Relaxed structures from a DFT study of interstitial Pd in ZnO (P63mc)

They can include metastable forms and reference structures, such as a clean host or a free molecule. Learned potentials proposed many of the starting structures, and made any amorphous part.

A periodic cell (O36PdZn36, charge +4), relaxed in HSE06:
73
Lattice="9.7064 0 0 4.8532 8.406 0 0 0 10.4233" pbc="T T T"
Zn 4.859 4.648 0.027
Zn 8.101 4.601 0
Zn 11.322 4.6 -0.001
Zn 3.258 1.891 0.056
Zn 6.462 1.889 0.058
Pd 9.707 0.107 0.806
O 9.71 7.481 1.944
O 6.304 7.615 1.87
O 13.11 7.612 1.871
O 3.244 1.872 2.005
O 6.474 1.872 2.008
O 11.327 4.648 1.96
O 4.858 4.685 1.968
O 8.094 4.65 1.96
O 9.712 1.631 2.066
Zn 9.709 3.689 2.538
Zn 4.858 0.945 2.627
Zn 3.263 3.737 2.624
Zn 6.452 3.738 2.625
Zn 8.168 6.485 2.586
Zn 11.253 6.486 2.583
Zn 4.853 6.431 2.741
Zn 1.762 1.001 2.847
Zn 7.954 0.999 2.85
O 9.711 3.692 4.508
O 8.077 6.554 4.509
O 11.347 6.554 4.508
O 4.859 0.948 4.582
O 3.273 3.739 4.579
O 6.445 3.74 4.58
O 4.857 6.538 4.651
O 1.64 0.936 4.769
O 8.078 0.934 4.773
Zn 8.08 4.66 5.101
Zn 11.345 4.659 5.099
Zn 9.713 7.491 5.148
Zn 6.491 7.429 5.249
Zn 3.305 1.913 5.265
Zn 6.413 1.914 5.264
Zn 9.713 1.893 5.258
Zn 4.86 4.658 5.283
Zn 12.932 7.427 5.254
O 8.044 4.66 7.069
O 11.372 4.658 7.067
O 9.707 7.501 7.114
O 3.259 1.884 7.251
O 6.452 1.885 7.252
O 4.855 4.7 7.269
O 6.486 7.433 7.258
O 12.932 7.431 7.266
O 9.71 1.873 7.374
Zn 1.696 0.89 7.607
Zn 8.018 0.892 7.6
Zn 9.707 3.921 7.627
Zn 8.159 6.491 7.696
Zn 11.253 6.488 7.693
Zn 4.855 0.917 7.849
Zn 3.233 3.757 7.829
Zn 6.476 3.756 7.831
Zn 4.859 6.543 7.812
Zn 9.713 2.039 9.485
O 9.71 3.863 9.642
O 8.25 6.414 9.68
O 11.173 6.414 9.68
O 4.859 0.941 9.83
O 3.249 3.736 9.811
O 6.468 3.734 9.813
O 1.495 0.855 9.996
O 8.224 0.853 9.994
O 4.859 6.77 9.969
Zn 6.766 7.305 10.202
Zn 12.666 7.306 10.171
Zn 9.713 7.489 10.403

A periodic cell (O36PdZn36, charge +3, net moment 1 μB), relaxed in HSE06:
73
Lattice="9.7064 0 0 4.8532 8.406 0 0 0 10.4233" pbc="T T T"
Zn 3.231 1.837 0.035
Zn 4.856 4.583 0.032
Zn 8.078 4.664 0.001
Zn 11.378 4.707 0.017
Zn 9.767 7.497 0.022
Zn 6.466 1.828 0.059
Pd 14.458 8.351 0.82
O 6.288 7.536 1.911
O 3.22 1.863 1.984
O 6.474 1.871 2.014
O 9.686 1.884 1.973
O 4.849 4.663 1.995
O 8.07 4.706 1.963
O 11.341 4.716 1.977
O 9.713 7.5 1.982
O 13.112 7.589 2.089
Zn 4.844 0.968 2.642
Zn 3.23 3.726 2.618
Zn 6.469 3.738 2.621
Zn 9.706 3.84 2.624
Zn 8.104 6.556 2.578
Zn 11.361 6.59 2.565
Zn 1.668 1.018 2.733
Zn 8.009 1.053 2.83
Zn 4.848 6.389 2.837
O 8.063 6.567 4.523
O 11.373 6.58 4.542
O 4.845 0.975 4.6
O 3.243 3.712 4.578
O 6.474 3.724 4.582
O 9.705 3.753 4.566
O 1.61 0.948 4.65
O 8.096 0.953 4.752
O 4.86 6.518 4.761
Zn 11.35 4.687 5.129
Zn 9.71 7.496 5.112
Zn 8.072 4.69 5.164
Zn 3.24 1.877 5.286
Zn 6.434 1.895 5.284
Zn 9.731 1.924 5.268
Zn 4.854 4.588 5.25
Zn 6.503 7.496 5.259
Zn 12.94 7.479 5.298
O 11.353 4.637 7.101
O 8.064 4.656 7.137
O 9.695 7.505 7.085
O 4.854 4.586 7.223
O 3.2 1.832 7.271
O 6.47 1.846 7.268
O 9.727 1.89 7.262
O 6.509 7.475 7.254
O 12.95 7.452 7.382
Zn 8.11 0.996 7.744
Zn 9.71 3.799 7.721
Zn 4.947 6.437 7.662
Zn 8.159 6.505 7.714
Zn 11.188 6.46 7.654
Zn 4.837 0.915 7.834
Zn 3.211 3.709 7.838
Zn 1.592 0.921 7.852
Zn 6.492 3.717 7.854
Zn 12.871 7.309 9.555
O 9.732 3.915 9.699
O 8.264 6.472 9.704
O 11.232 6.485 9.671
O 4.846 0.933 9.816
O 3.219 3.691 9.82
O 6.499 3.686 9.833
O 4.916 6.481 9.771
O 1.429 0.818 9.974
O 8.211 0.856 9.96
Zn 6.69 7.265 10.168
Zn 9.72 2.221 10.369

A periodic cell (O36PdZn36, charge +2, net moment 2 μB), relaxed in HSE06:
73
Lattice="9.7064 0 0 4.8532 8.406 0 0 0 10.4233" pbc="T T T"
Zn 6.485 1.867 0.017
Zn 4.863 4.678 0.016
Zn 11.367 4.699 0.007
Zn 9.757 7.486 0.006
Pd 14.307 8.254 0.864
O 9.668 1.8 1.948
O 6.399 7.462 1.947
O 3.232 1.859 1.958
O 6.469 1.859 1.985
O 4.85 4.664 1.984
O 8.079 4.657 1.959
O 11.317 4.663 1.969
O 9.702 7.459 1.968
O 12.993 7.496 2.321
Zn 4.843 0.929 2.592
Zn 3.233 3.719 2.593
Zn 6.462 3.725 2.6
Zn 9.694 3.738 2.58
Zn 8.091 6.514 2.581
Zn 11.313 6.525 2.613
Zn 1.671 0.957 2.657
Zn 7.977 1.011 2.833
Zn 4.869 6.393 2.833
O 9.703 3.721 4.537
O 8.077 6.534 4.537
O 1.632 0.936 4.597
O 4.854 0.951 4.558
O 3.255 3.721 4.559
O 6.47 3.731 4.567
O 11.331 6.537 4.608
O 8.087 0.955 4.766
O 4.874 6.519 4.765
Zn 11.336 4.64 5.131
Zn 9.69 7.49 5.131
Zn 3.255 1.874 5.227
Zn 9.753 1.894 5.232
Zn 8.087 4.663 5.166
Zn 6.52 7.49 5.232
Zn 12.931 7.461 5.245
Zn 6.419 1.899 5.251
Zn 4.858 4.604 5.253
O 11.349 4.617 7.105
O 8.082 4.659 7.142
O 9.678 7.51 7.105
O 3.25 1.87 7.201
O 6.452 1.885 7.221
O 9.755 1.891 7.213
O 4.863 4.639 7.222
O 6.519 7.493 7.213
O 12.935 7.463 7.343
Zn 11.185 6.451 7.615
Zn 8.105 1.036 7.68
Zn 9.712 3.778 7.748
Zn 4.952 6.495 7.687
Zn 8.133 6.512 7.747
Zn 1.651 0.947 7.815
Zn 4.85 0.928 7.827
Zn 3.234 3.727 7.827
Zn 6.489 3.741 7.846
Zn 12.815 7.401 9.481
O 11.223 6.473 9.645
O 9.728 3.854 9.727
O 8.206 6.488 9.726
O 1.606 0.921 9.829
O 4.876 0.932 9.803
O 8.141 0.946 9.783
O 3.25 3.748 9.802
O 6.478 3.736 9.818
O 4.891 6.573 9.785
Zn 9.78 2.088 10.289
Zn 6.706 7.418 10.29
Zn 3.274 1.885 10.419
Zn 8.086 4.663 10.42

A periodic cell (O36PdZn36, charge +1, net moment 1 μB), relaxed in HSE06:
73
Lattice="9.7064 0 0 4.8532 8.406 0 0 0 10.4233" pbc="T T T"
Zn 3.232 1.845 0.018
Zn 11.399 4.686 0
Zn 12.947 7.455 0.024
Zn 6.48 1.748 0.088
Zn 4.771 4.707 0.09
O 3.227 1.84 2.002
O 6.482 1.8 2.039
O 9.703 1.758 1.965
O 4.822 4.679 2.04
O 11.414 4.687 1.969
O 6.394 7.49 1.963
O 9.785 7.504 1.968
O 12.944 7.451 1.997
O 8.154 4.685 2.079
Zn 9.879 3.612 2.355
Zn 6.44 3.693 2.417
Zn 8.085 6.716 2.357
Zn 11.342 6.525 2.645
Zn 1.618 0.91 2.669
Zn 4.845 0.931 2.663
Zn 8.095 0.888 2.664
Zn 3.251 3.696 2.666
Zn 4.836 6.533 2.664
Zn 8.381 4.817 4.106
O 6.448 3.695 4.436
O 9.84 3.656 4.415
O 8.104 6.66 4.416
O 1.596 0.899 4.631
O 4.844 0.92 4.63
O 8.083 0.911 4.633
O 3.244 3.702 4.632
O 4.851 6.51 4.634
O 11.311 6.508 4.621
Zn 3.212 1.833 5.232
Zn 6.458 1.83 5.207
Zn 9.692 1.871 5.232
Zn 4.843 4.642 5.211
Zn 11.334 4.64 5.236
Zn 6.485 7.425 5.232
Zn 12.937 7.446 5.235
Zn 9.704 7.46 5.237
Pd 7.397 4.225 6.174
O 3.216 1.835 7.201
O 6.442 1.881 7.233
O 9.688 1.869 7.213
O 4.864 4.608 7.234
O 11.294 4.632 7.209
O 6.482 7.42 7.212
O 9.679 7.432 7.21
O 12.935 7.447 7.203
Zn 1.598 0.898 7.798
Zn 4.819 0.894 7.816
Zn 8.069 0.91 7.815
Zn 3.202 3.693 7.815
Zn 4.841 6.502 7.816
Zn 11.318 6.511 7.812
Zn 9.773 3.671 7.984
O 8.077 4.637 7.987
Zn 8.084 6.589 7.978
Zn 6.223 3.579 8.24
O 1.631 0.92 9.769
O 4.857 0.939 9.787
O 8.08 0.902 9.79
O 3.261 3.704 9.787
O 4.839 6.515 9.79
O 11.344 6.527 9.782
O 9.779 3.683 9.988
O 8.097 6.592 9.983
O 6.424 3.688 10.132
Zn 9.711 1.775 10.418
Zn 8.125 4.668 10.355
Zn 6.412 7.489 10.417
Zn 9.775 7.495 10.421

A periodic cell (O36PdZn36), relaxed in HSE06:
73
Lattice="9.7064 0 0 4.8532 8.406 0 0 0 10.4233" pbc="T T T"
Zn 11.29 4.733 0.035
Zn 12.878 7.484 0.028
Pd 10.379 7.093 0.924
O 3.291 1.829 1.949
O 6.541 7.456 1.944
O 6.493 1.852 1.958
O 9.726 1.864 1.954
O 11.413 4.609 2.047
O 4.904 4.651 1.954
O 8.123 4.674 1.957
O 13.044 7.435 2.039
Zn 1.639 0.929 2.542
Zn 6.517 3.719 2.548
Zn 8.115 0.913 2.569
Zn 3.326 3.683 2.589
Zn 9.742 3.733 2.571
Zn 4.951 6.501 2.587
Zn 4.896 0.977 2.677
Zn 8.087 6.497 2.666
O 9.763 7.455 2.797
Zn 11.598 6.388 2.912
O 8.119 0.939 4.55
O 1.608 0.951 4.518
O 6.473 3.747 4.523
O 9.726 3.724 4.552
O 3.27 3.756 4.56
O 4.864 6.515 4.559
O 4.862 1.021 4.716
O 8.029 6.506 4.703
O 11.41 6.5 4.841
Zn 9.705 7.484 5.039
Zn 3.185 1.904 5.161
Zn 6.542 1.909 5.164
Zn 9.717 1.874 5.205
Zn 8.1 4.611 5.163
Zn 11.341 4.579 5.239
Zn 4.882 4.666 5.222
Zn 6.428 7.514 5.16
Zn 13.041 7.521 5.239
O 3.13 1.948 7.127
O 6.538 1.923 7.132
O 8.079 4.594 7.13
O 6.355 7.532 7.125
O 9.687 1.885 7.177
O 11.299 4.644 7.194
O 4.85 4.677 7.205
O 9.621 7.527 7.229
O 12.957 7.515 7.195
Zn 4.834 1.133 7.502
Zn 7.911 6.463 7.507
Zn 11.327 6.541 7.581
Zn 1.587 0.956 7.819
Zn 8.087 0.954 7.844
Zn 9.692 3.735 7.843
Zn 6.467 3.744 7.865
Zn 3.216 3.772 7.859
Zn 4.817 6.544 7.857
Zn 9.398 7.664 9.33
O 4.79 1.157 9.518
O 7.877 6.499 9.519
O 11.295 6.56 9.582
O 8.076 0.942 9.81
O 1.606 0.951 9.791
O 6.484 3.74 9.823
O 3.195 3.798 9.821
O 9.701 3.759 9.808
O 4.789 6.556 9.82
Zn 6.416 1.829 10.397
Zn 3.217 1.915 10.398
Zn 9.686 1.891 10.409
Zn 4.858 4.678 10.405
Zn 8.106 4.755 10.396
Zn 6.431 7.48 10.395

A periodic cell (O36PdZn36, charge +2), relaxed in HSE06:
73
Lattice="9.7064 0 0 4.8532 8.406 0 0 0 10.4233" pbc="T T T"
Zn 3.186 1.766 0.021
Zn 6.493 1.754 0.043
Zn 4.866 4.468 -0.001
Zn 11.371 4.698 0.004
Zn 9.761 7.48 0.01
Zn 9.708 2.228 0.091
Pd 14.464 8.324 0.801
O 8.053 4.778 1.949
O 6.288 7.546 1.933
O 3.208 1.864 1.973
O 6.485 1.872 1.998
O 4.848 4.647 1.967
O 11.36 4.79 1.963
O 9.711 7.527 1.972
O 9.698 2.123 2.079
O 13.108 7.611 2.101
Zn 8.056 6.634 2.548
Zn 4.844 0.992 2.632
Zn 3.205 3.735 2.58
Zn 6.493 3.747 2.584
Zn 11.385 6.658 2.556
Zn 1.594 1.071 2.693
Zn 9.708 3.981 2.678
Zn 8.09 1.113 2.777
Zn 4.843 6.396 2.788
O 3.218 3.711 4.545
O 6.498 3.718 4.549
O 8.062 6.593 4.511
O 11.373 6.604 4.543
O 1.592 0.971 4.625
O 4.847 0.989 4.597
O 9.707 3.825 4.626
O 8.113 0.973 4.712
O 4.861 6.503 4.731
Zn 9.709 7.506 5.11
Zn 4.855 4.559 5.172
Zn 8.053 4.728 5.177
Zn 11.369 4.724 5.156
Zn 6.49 7.521 5.217
Zn 3.225 1.878 5.267
Zn 6.459 1.888 5.27
Zn 9.724 1.966 5.254
Zn 12.956 7.508 5.267
O 4.855 4.487 7.129
O 11.356 4.644 7.129
O 9.699 7.491 7.086
O 9.714 1.888 7.242
O 8.056 4.658 7.151
O 6.5 7.467 7.208
O 3.183 1.804 7.251
O 6.491 1.807 7.252
O 12.969 7.433 7.328
Zn 4.944 6.36 7.537
Zn 9.707 3.785 7.731
Zn 8.146 6.515 7.715
Zn 11.224 6.487 7.667
Zn 4.837 0.912 7.817
Zn 8.128 0.954 7.808
Zn 3.211 3.682 7.83
Zn 6.493 3.682 7.843
Zn 1.562 0.905 7.859
O 4.959 6.22 9.537
Zn 12.997 7.177 9.619
O 9.73 3.882 9.708
O 8.229 6.488 9.709
O 11.271 6.5 9.68
O 4.838 0.918 9.799
O 3.189 3.631 9.81
O 6.539 3.614 9.819
O 1.416 0.791 9.949
O 8.213 0.813 9.933
Zn 6.559 7.173 10.093
Zn 8.079 4.664 10.413

A periodic cell (O36PdZn36, charge +4), relaxed in DD-RSH-CAM:
73
Lattice="9.7064 0 0 4.8532 8.406 0 0 0 10.4233" pbc="T T T"
Zn 4.859 4.643 0.029
Zn 3.258 1.891 0.061
Zn 6.461 1.89 0.063
Pd 9.709 0.103 0.802
O 9.71 7.474 1.948
O 6.283 7.624 1.855
O 13.133 7.623 1.857
O 9.711 1.61 2.046
O 3.244 1.87 2.011
O 6.472 1.87 2.013
O 8.098 4.649 1.962
O 11.323 4.647 1.963
O 4.858 4.681 1.97
Zn 9.709 3.697 2.55
Zn 4.857 0.94 2.626
Zn 3.261 3.735 2.623
Zn 6.454 3.736 2.624
Zn 8.173 6.48 2.594
Zn 11.25 6.481 2.591
Zn 4.854 6.433 2.733
Zn 1.754 0.997 2.834
Zn 7.96 0.995 2.838
O 9.711 3.693 4.516
O 8.079 6.551 4.514
O 11.345 6.551 4.513
O 4.859 0.944 4.582
O 3.27 3.738 4.579
O 6.447 3.739 4.58
O 4.857 6.537 4.646
O 1.638 0.935 4.761
O 8.08 0.933 4.766
Zn 8.076 4.658 5.113
Zn 11.348 4.658 5.111
Zn 6.491 7.428 5.246
Zn 9.712 7.492 5.157
Zn 3.303 1.91 5.257
Zn 6.414 1.911 5.257
Zn 9.713 1.891 5.255
Zn 4.859 4.656 5.275
Zn 12.933 7.426 5.251
O 8.048 4.663 7.079
O 11.37 4.662 7.076
O 9.708 7.5 7.123
O 3.26 1.884 7.244
O 6.452 1.884 7.244
O 4.856 4.699 7.264
O 6.487 7.435 7.256
O 12.932 7.434 7.264
O 9.71 1.873 7.385
Zn 1.696 0.893 7.597
Zn 8.018 0.895 7.592
Zn 9.709 3.918 7.636
Zn 8.157 6.493 7.702
Zn 11.257 6.491 7.7
Zn 4.856 0.922 7.849
Zn 3.236 3.755 7.828
Zn 6.475 3.755 7.83
Zn 4.859 6.543 7.8
Zn 9.712 2.04 9.482
O 9.71 3.863 9.643
O 8.242 6.422 9.687
O 11.18 6.422 9.687
O 4.859 0.939 9.835
O 3.246 3.736 9.814
O 6.47 3.735 9.816
O 1.478 0.854 10.005
O 8.241 0.852 10.006
O 4.858 6.784 9.972
Zn 6.755 7.315 10.195
Zn 12.674 7.316 10.167
Zn 8.105 4.607 10.419
Zn 11.318 4.606 10.419
Zn 9.712 7.482 10.403

A periodic cell (O36PdZn36, charge +3, net moment 1 μB), relaxed in DD-RSH-CAM:
73
Lattice="9.7064 0 0 4.8532 8.406 0 0 0 10.4233" pbc="T T T"
Zn 3.234 1.841 0.04
Zn 4.854 4.596 0.035
Zn 8.081 4.667 0
Zn 11.375 4.71 0.015
Zn 9.763 7.49 0.019
Zn 6.465 1.833 0.063
Pd 14.46 8.334 0.833
O 6.281 7.544 1.896
O 3.224 1.864 1.987
O 6.473 1.873 2.017
O 9.688 1.871 1.966
O 4.851 4.664 2.001
O 8.076 4.704 1.965
O 11.341 4.715 1.981
O 9.717 7.494 1.984
O 13.119 7.596 2.078
Zn 4.846 0.963 2.639
Zn 3.234 3.728 2.618
Zn 6.47 3.74 2.621
Zn 9.709 3.83 2.62
Zn 8.117 6.547 2.584
Zn 11.358 6.584 2.575
Zn 1.667 1.017 2.725
Zn 8.014 1.048 2.821
Zn 4.849 6.403 2.823
O 8.066 6.563 4.527
O 1.612 0.945 4.648
O 4.846 0.969 4.599
O 3.245 3.713 4.58
O 6.474 3.728 4.584
O 9.706 3.75 4.564
O 11.368 6.575 4.552
O 8.095 0.952 4.751
O 4.859 6.521 4.755
Zn 11.351 4.678 5.136
Zn 9.708 7.497 5.123
Zn 4.855 4.595 5.25
Zn 8.073 4.683 5.17
Zn 3.242 1.877 5.278
Zn 6.434 1.895 5.275
Zn 9.732 1.92 5.264
Zn 6.503 7.492 5.257
Zn 12.94 7.477 5.292
O 11.352 4.636 7.107
O 8.066 4.655 7.142
O 9.694 7.503 7.094
O 4.855 4.592 7.223
O 3.203 1.836 7.268
O 6.467 1.85 7.261
O 9.727 1.891 7.26
O 6.508 7.475 7.256
O 12.95 7.457 7.394
Zn 8.106 1.002 7.729
Zn 9.712 3.799 7.726
Zn 4.945 6.441 7.667
Zn 8.157 6.504 7.717
Zn 11.189 6.46 7.659
Zn 1.596 0.923 7.838
Zn 4.838 0.917 7.834
Zn 3.216 3.71 7.837
Zn 6.489 3.717 7.852
Zn 12.861 7.322 9.544
O 9.732 3.915 9.705
O 8.255 6.473 9.707
O 11.23 6.483 9.67
O 4.847 0.931 9.82
O 3.221 3.693 9.823
O 6.496 3.691 9.835
O 4.907 6.495 9.773
O 1.411 0.812 9.977
O 8.225 0.851 9.969
Zn 6.681 7.269 10.165
Zn 9.716 2.216 10.358

A periodic cell (O36PdZn36, charge +2, net moment 2 μB), relaxed in DD-RSH-CAM:
73
Lattice="9.7064 0 0 4.8532 8.406 0 0 0 10.4233" pbc="T T T"
Zn 6.483 1.865 0.018
Zn 4.861 4.676 0.018
Zn 11.363 4.703 0.003
Zn 9.758 7.481 0.002
Pd 14.32 8.262 0.857
O 9.669 1.793 1.939
O 6.393 7.467 1.937
O 3.232 1.859 1.961
O 6.472 1.86 1.99
O 4.852 4.666 1.989
O 8.082 4.659 1.959
O 11.321 4.667 1.969
O 9.707 7.459 1.968
O 13.006 7.504 2.311
Zn 4.846 0.93 2.592
Zn 3.235 3.72 2.593
Zn 6.464 3.726 2.598
Zn 9.697 3.739 2.579
Zn 8.092 6.518 2.58
Zn 11.323 6.531 2.618
Zn 1.671 0.958 2.659
Zn 7.982 1.008 2.831
Zn 4.868 6.399 2.83
O 9.703 3.718 4.537
O 8.075 6.536 4.538
O 1.629 0.935 4.599
O 4.854 0.95 4.56
O 3.255 3.721 4.561
O 6.469 3.73 4.567
O 11.333 6.538 4.616
O 8.086 0.955 4.765
O 4.874 6.518 4.763
Zn 11.335 4.639 5.132
Zn 9.69 7.489 5.132
Zn 3.253 1.873 5.226
Zn 9.749 1.893 5.235
Zn 8.087 4.663 5.163
Zn 6.517 7.488 5.235
Zn 12.933 7.462 5.246
Zn 6.421 1.898 5.25
Zn 4.858 4.605 5.252
O 11.346 4.619 7.105
O 8.083 4.66 7.143
O 9.678 7.507 7.105
O 3.246 1.868 7.204
O 6.452 1.885 7.221
O 9.752 1.892 7.217
O 4.863 4.638 7.222
O 6.519 7.49 7.217
O 12.935 7.463 7.355
Zn 11.186 6.452 7.616
Zn 8.104 1.036 7.683
Zn 9.713 3.779 7.748
Zn 4.953 6.493 7.689
Zn 8.134 6.513 7.747
Zn 1.647 0.945 7.816
Zn 4.85 0.928 7.825
Zn 3.234 3.727 7.824
Zn 6.488 3.74 7.844
Zn 12.82 7.402 9.467
O 11.229 6.478 9.641
O 9.729 3.851 9.728
O 8.204 6.49 9.727
O 1.591 0.913 9.837
O 4.873 0.93 9.804
O 8.145 0.935 9.788
O 3.246 3.747 9.804
O 6.48 3.736 9.82
O 4.884 6.58 9.79
Zn 9.769 2.086 10.282
Zn 6.698 7.41 10.282
Zn 3.267 1.881 10.42
Zn 8.091 4.665 10.419

A periodic cell (O36PdZn36, charge +1, net moment 1 μB), relaxed in DD-RSH-CAM:
73
Lattice="9.7064 0 0 4.8532 8.406 0 0 0 10.4233" pbc="T T T"
Zn 3.235 1.846 0.013
Zn 9.714 1.776 0
Zn 11.397 4.686 0.003
Zn 6.415 7.491 0
Zn 9.775 7.494 0.001
Zn 12.946 7.452 0.016
Zn 6.478 1.746 0.089
Zn 4.77 4.705 0.091
O 3.231 1.843 2.003
O 6.481 1.794 2.042
O 9.705 1.761 1.969
O 4.815 4.681 2.043
O 11.409 4.686 1.97
O 12.945 7.45 1.995
O 6.397 7.49 1.969
O 9.782 7.502 1.969
O 8.14 4.676 2.068
Zn 9.868 3.619 2.356
Zn 6.423 3.684 2.408
Zn 8.087 6.702 2.357
Zn 11.344 6.527 2.642
Zn 1.62 0.913 2.662
Zn 4.843 0.924 2.661
Zn 8.099 0.884 2.661
Zn 3.242 3.697 2.663
Zn 4.836 6.536 2.662
Zn 8.314 4.779 4.074
O 6.461 3.704 4.434
O 9.818 3.664 4.415
O 8.1 6.638 4.416
O 1.603 0.904 4.63
O 4.844 0.916 4.631
O 8.087 0.912 4.634
O 3.237 3.704 4.633
O 4.855 6.511 4.635
O 11.316 6.511 4.619
Zn 3.218 1.836 5.242
Zn 6.458 1.827 5.203
Zn 9.699 1.873 5.228
Zn 4.837 4.643 5.205
Zn 11.318 4.64 5.23
Zn 6.49 7.431 5.229
Zn 9.696 7.447 5.23
Zn 12.939 7.446 5.241
Pd 7.399 4.234 6.2
O 3.224 1.838 7.21
O 6.45 1.886 7.234
O 9.694 1.875 7.213
O 4.875 4.611 7.234
O 11.298 4.635 7.21
O 6.491 7.423 7.214
O 9.681 7.433 7.21
O 12.942 7.451 7.21
Zn 1.603 0.902 7.797
Zn 4.831 0.894 7.81
Zn 8.079 0.917 7.815
Zn 3.209 3.702 7.81
Zn 4.851 6.505 7.815
Zn 11.32 6.513 7.807
Zn 9.776 3.677 7.988
O 8.076 4.638 8.016
Zn 8.092 6.59 7.986
Zn 6.236 3.582 8.243
O 1.632 0.92 9.769
O 4.858 0.936 9.785
O 8.083 0.903 9.793
O 3.259 3.706 9.786
O 4.843 6.516 9.793
O 11.344 6.527 9.78
O 9.781 3.68 9.989
O 8.097 6.597 9.988
O 6.414 3.682 10.138
Zn 8.12 4.666 10.329

A periodic cell (O36PdZn36), relaxed in DD-RSH-CAM:
73
Lattice="9.7064 0 0 4.8532 8.406 0 0 0 10.4233" pbc="T T T"
Zn 11.292 4.723 0.027
Zn 12.889 7.488 0.022
Pd 10.382 7.093 0.929
O 6.536 7.456 1.947
O 3.288 1.833 1.952
O 6.486 1.853 1.962
O 9.725 1.866 1.954
O 11.406 4.616 2.046
O 4.898 4.653 1.956
O 8.118 4.678 1.96
O 13.036 7.438 2.039
Zn 1.638 0.929 2.543
Zn 6.512 3.722 2.547
Zn 8.113 0.916 2.571
Zn 3.315 3.688 2.586
Zn 9.739 3.734 2.573
Zn 4.941 6.507 2.585
Zn 4.891 0.978 2.687
Zn 8.084 6.501 2.677
O 9.758 7.457 2.796
Zn 11.58 6.399 2.906
O 1.61 0.95 4.521
O 6.474 3.745 4.524
O 8.117 0.938 4.554
O 9.725 3.726 4.556
O 3.265 3.755 4.559
O 4.862 6.519 4.559
O 4.862 1.019 4.723
O 8.031 6.506 4.711
O 11.41 6.5 4.836
Zn 9.707 7.483 5.032
Zn 3.187 1.905 5.163
Zn 6.539 1.909 5.168
Zn 9.716 1.874 5.2
Zn 8.097 4.611 5.167
Zn 11.341 4.586 5.24
Zn 4.879 4.667 5.214
Zn 6.427 7.511 5.162
Zn 13.034 7.516 5.241
O 3.136 1.944 7.126
O 6.533 1.923 7.134
O 8.076 4.598 7.132
O 6.362 7.529 7.124
O 9.69 1.885 7.176
O 11.302 4.642 7.195
O 4.848 4.679 7.202
O 9.631 7.522 7.245
O 12.96 7.515 7.196
Zn 4.835 1.124 7.508
Zn 7.92 6.467 7.513
Zn 11.337 6.536 7.588
Zn 1.588 0.956 7.813
Zn 8.087 0.957 7.837
Zn 9.69 3.736 7.836
Zn 6.466 3.745 7.857
Zn 3.217 3.767 7.852
Zn 4.823 6.547 7.851
Zn 9.426 7.646 9.332
O 4.794 1.142 9.518
O 7.89 6.503 9.518
O 11.297 6.561 9.593
O 1.608 0.95 9.789
O 8.075 0.945 9.806
O 6.479 3.742 9.817
O 3.199 3.792 9.817
O 9.699 3.758 9.805
O 4.796 6.556 9.817
Zn 6.418 1.836 10.394
Zn 3.223 1.908 10.393
Zn 9.688 1.89 10.408
Zn 4.855 4.679 10.407
Zn 8.101 4.75 10.393
Zn 6.438 7.478 10.391

A periodic cell (O36PdZn36, charge +2), relaxed in DD-RSH-CAM:
73
Lattice="9.7064 0 0 4.8532 8.406 0 0 0 10.4233" pbc="T T T"
Zn 3.199 1.778 0.023
Zn 6.488 1.77 0.043
Zn 11.371 4.7 0.003
Zn 9.76 7.471 0.006
Zn 9.712 2.208 0.07
Pd 14.453 8.317 0.814
O 6.28 7.545 1.924
O 3.213 1.863 1.974
O 6.481 1.874 2
O 4.849 4.651 1.97
O 8.057 4.77 1.953
O 11.36 4.783 1.966
O 9.713 7.514 1.974
O 9.698 2.102 2.07
O 13.112 7.61 2.107
Zn 4.846 0.98 2.626
Zn 3.213 3.736 2.58
Zn 6.488 3.748 2.584
Zn 8.06 6.622 2.553
Zn 11.386 6.648 2.564
Zn 1.599 1.066 2.688
Zn 9.71 3.954 2.665
Zn 8.085 1.106 2.774
Zn 4.843 6.403 2.79
O 3.222 3.71 4.547
O 8.063 6.584 4.516
O 1.596 0.965 4.624
O 4.847 0.979 4.593
O 6.494 3.721 4.552
O 9.707 3.816 4.618
O 11.37 6.595 4.554
O 8.11 0.971 4.715
O 4.86 6.506 4.737
Zn 9.707 7.502 5.118
Zn 9.726 1.957 5.249
Zn 4.854 4.566 5.18
Zn 8.058 4.715 5.179
Zn 11.365 4.709 5.157
Zn 6.493 7.515 5.221
Zn 3.228 1.875 5.258
Zn 6.454 1.889 5.261
Zn 12.951 7.504 5.266
O 4.856 4.503 7.135
O 11.355 4.64 7.129
O 9.697 7.49 7.092
O 3.19 1.809 7.248
O 6.485 1.818 7.245
O 9.718 1.887 7.24
O 8.061 4.656 7.153
O 6.504 7.469 7.213
O 12.963 7.442 7.345
Zn 4.944 6.371 7.555
Zn 9.71 3.783 7.739
Zn 8.147 6.511 7.718
Zn 11.22 6.48 7.668
Zn 1.572 0.91 7.848
Zn 4.839 0.912 7.818
Zn 8.122 0.971 7.789
Zn 3.216 3.684 7.827
Zn 6.49 3.688 7.841
O 4.948 6.255 9.546
Zn 12.977 7.222 9.58
O 9.731 3.877 9.716
O 8.224 6.485 9.71
O 11.27 6.494 9.675
O 4.841 0.913 9.803
O 3.194 3.638 9.811
O 6.531 3.627 9.82
O 8.218 0.817 9.936
O 1.41 0.789 9.957
Zn 6.565 7.195 10.09
Zn 4.862 4.5 10.418
Zn 8.083 4.664 10.413
